Relaxed structures: Pd3Ni3Zn2N2

In Pd3Ni3Zn2N2, every Zn atom was replaced by Mg, Mn or Cd. Each began in the structure of Pd3Ni3Zn2N2, and the atoms and the lattice relaxed within its symmetry.

Pd3Ni3Mn2N2 (P4mm), held on the lattice of Pd3Ni3Zn2N2, spin-polarized, relaxed in PBE (VASP):
{"group": "P4mm", "cell": {"a": 3.978, "c": 7.882}, "sites": [["Mn", "1a", 0, 0, 0.5206], ["Mn", "1a", 0, 0, 0.9817], ["N", "1b", 0.5, 0.5, 0.2355], ["N", "1b", 0.5, 0.5, 0.763], ["Ni", "1b", 0.5, 0.5, 0.9952], ["Ni", "2c", 0, 0.5, 0.7621], ["Pd", "1b", 0.5, 0.5, 0.5049], ["Pd", "2c", 0, 0.5, 0.2374]]}
